Relaxed structures: SnSi2Ge3

One point defect at a time was put into SnSi2Ge3: Ge vacancy (next to 4 Si); Si interstitial. The perfect cell has 54 atoms. Its lattice was held, and the atoms relaxed.

A neutral Ge vacancy (next to 4 Si) in SnSi2Ge3 (I-4m2), 54-atom cell, relaxed in PBEsol:
{"group": "I-4m2", "cell": {"a": 12.137, "c": 17.202}, "sites": [["Ge", "4e", 0, 0, 0.3414], ["Ge", "8g", 0.1662, 0.1662, 0.5], ["Ge", "8i", 0, 0.3317, 0.3426], ["Ge", "8i", 0, 0.3323, 0.6563], ["Ge", "8i", 0, 0.3332, 0.9997], ["Ge", "16j", 0.1622, 0.166, 0.85], ["Si", "4f", 0, 0.5, 0.5805], ["Si", "8i", 0, 0.155, 0.9345], ["Si", "8i", 0, 0.165, 0.5791], ["Si", "16j", 0.1656, 0.3332, 0.4215], ["Sn", "2c", 0, 0.5, 0.25], ["Sn", "8h", 0.1682, 0.3318, 0.75], ["Sn", "8i", 0, 0.1666, 0.2463]]}

A neutral Si interstitial in SnSi2Ge3 (I-4m2), 54-atom cell, relaxed in PBEsol:
{"group": "I-4m2", "cell": {"a": 12.137, "c": 17.202}, "sites": [["Ge", "2c", 0, 0.5, 0.25], ["Ge", "4f", 0, 0.5, 0.5926], ["Ge", "8h", 0.1669, 0.3331, 0.75], ["Ge", "8i", 0, 0.1657, 0.2483], ["Ge", "8i", 0, 0.1664, 0.5944], ["Ge", "8i", 0, 0.1744, 0.9036], ["Ge", "16j", 0.1649, 0.3327, 0.4032], ["Si", "2a", 0, 0, 0], ["Si", "4e", 0, 0, 0.1677], ["Si", "8i", 0, 0.3338, 0.1725], ["Si", "8i", 0, 0.3398, 0.8263], ["Si", "16j", 0.165, 0.1662, 0.6727], ["Sn", "2b", 0, 0, 0.5], ["Sn", "8g", 0.1707, 0.1707, 0], ["Sn", "8i", 0, 0.3323, 0.4996]]}
